Trigonal Cd2Hf7O16 from first principles

Cd2Hf7O16 was derived from Ca2Hf7O16 (R-3) by replacing Ca by Cd.

How was it computed?
VASP relaxed the cell in r2SCAN, with PBE PAW potentials (O, Cd, Hf_pv), a 520 eV cutoff, Gaussian smearing of 0.02 eV. That geometry also served for the hybrid HSE06 (VASP). A copy was also relaxed with PBEsol (VASP) and the machine-learned potential SevenNet-0.

Computing times, on virtual CPUs of a shared Intel Xeon server
Method | k-points | One run
r2SCAN (VASP) | 4×4×4 | 3.5 min on 12 CPUs
PBEsol (VASP) | 4×4×4 | 2.4 min on 4 CPUs
HSE06 (VASP) | 2×2×2 | 7.9 min on 16 CPUs
SevenNet-0 | n/a | 1.1 s on 1 CPU
One run is the wall time to compute the 25-atom cell from scratch, at fixed geometry with those k-points, plus any analysis of its bands, orbitals and charges, which differs between methods.

What does the calculation predict?
Band gap (eV): r2SCAN gives 3.29, HSE06 gives 4.33, PBEsol gives 2.69
Formation energy (eV/atom): r2SCAN gives −3.459, PBEsol gives −3.216, SevenNet-0 gives −3.147
Volume per atom (Å³): r2SCAN gives 12.07, PBEsol gives 12.00, SevenNet-0 gives 12.44
Bulk modulus (GPa): SevenNet-0 gives 178
Harmonic-mean electron mass (m_e): r2SCAN gives 0.533, PBEsol gives 0.492

In r2SCAN the gap is nearly direct; the valence edge is mainly O p.

What is known of its stability?
At 0 K, SevenNet-0 finds no imaginary vibration at the zone centre.

Where are the atoms?
data_Cd2Hf7O16
_symmetry_space_group_name_H-M 'R-3'
_symmetry_Int_Tables_number 148
_cell_length_a 6.299
_cell_length_b 6.299
_cell_length_c 26.356
_cell_angle_alpha 90
_cell_angle_beta 90
_cell_angle_gamma 120
loop_
_atom_site_label
_atom_site_fract_x
_atom_site_fract_y
_atom_site_fract_z
O1 0 0 0.2319
O2 0 0 0.4216
O3 0.298 0.0347 0.0412
O4 0.3937 0.0409 0.1968
Cd1 0 0 0.3316
Hf1 0 0 0
Hf2 0.3734 0 0.1141

Cd has 8 O at 2.37 to 2.69 Å.